Relaxed structures: Hf4TaSe5Te5

In Hf4TaSe5Te5, every Ta atom was replaced by V, Nb or W. Each began in the structure of Hf4TaSe5Te5, and the atoms and the lattice relaxed within its symmetry.

Hf4TaSe5Te5 (P3m1), relaxed in rev-vdW-DF2 (VASP):
{"group": "P3m1", "cell": {"a": 3.778, "c": 32.454}, "sites": [["Hf", "1a", 0, 0, 0.0085], ["Hf", "1a", 0, 0, 0.1944], ["Hf", "1a", 0, 0, 0.3955], ["Hf", "1a", 0, 0, 0.5964], ["Se", "1b", "1/3", "2/3", 0.0553], ["Se", "1c", "2/3", "1/3", 0.1477], ["Se", "1c", "2/3", "1/3", 0.3486], ["Se", "1c", "2/3", "1/3", 0.5496], ["Se", "1c", "2/3", "1/3", 0.7484], ["Ta", "1a", 0, 0, 0.7944], ["Te", "1b", "1/3", "2/3", 0.2525], ["Te", "1b", "1/3", "2/3", 0.4535], ["Te", "1b", "1/3", "2/3", 0.6545], ["Te", "1b", "1/3", "2/3", 0.8503], ["Te", "1c", "2/3", "1/3", 0.9504]]}

Hf4NbSe5Te5 (P3m1), relaxed in rev-vdW-DF2 (VASP):
{"group": "P3m1", "cell": {"a": 3.776, "c": 32.419}, "sites": [["Hf", "1a", 0, 0, 0.0082], ["Hf", "1a", 0, 0, 0.1944], ["Hf", "1a", 0, 0, 0.3957], ["Hf", "1a", 0, 0, 0.5968], ["Nb", "1a", 0, 0, 0.7939], ["Se", "1b", "1/3", "2/3", 0.0551], ["Se", "1c", "2/3", "1/3", 0.1476], ["Se", "1c", "2/3", "1/3", 0.3488], ["Se", "1c", "2/3", "1/3", 0.5499], ["Se", "1c", "2/3", "1/3", 0.7476], ["Te", "1b", "1/3", "2/3", 0.2526], ["Te", "1b", "1/3", "2/3", 0.4539], ["Te", "1b", "1/3", "2/3", 0.655], ["Te", "1b", "1/3", "2/3", 0.8504], ["Te", "1c", "2/3", "1/3", 0.9501]]}

Hf4WSe5Te5 (P3m1), unstable to distortion according to a learned potential, relaxed in rev-vdW-DF2 (VASP):
{"group": "P3m1", "cell": {"a": 3.761, "c": 32.273}, "sites": [["Hf", "1a", 0, 0, 0.0065], ["Hf", "1a", 0, 0, 0.1938], ["Hf", "1a", 0, 0, 0.3963], ["Hf", "1a", 0, 0, 0.5987], ["Se", "1b", "1/3", "2/3", 0.0538], ["Se", "1c", "2/3", "1/3", 0.1465], ["Se", "1c", "2/3", "1/3", 0.3489], ["Se", "1c", "2/3", "1/3", 0.5513], ["Se", "1c", "2/3", "1/3", 0.7496], ["Te", "1b", "1/3", "2/3", 0.2525], ["Te", "1b", "1/3", "2/3", 0.455], ["Te", "1b", "1/3", "2/3", 0.6573], ["Te", "1b", "1/3", "2/3", 0.8482], ["Te", "1c", "2/3", "1/3", 0.9479], ["W", "1a", 0, 0, 0.7938]]}
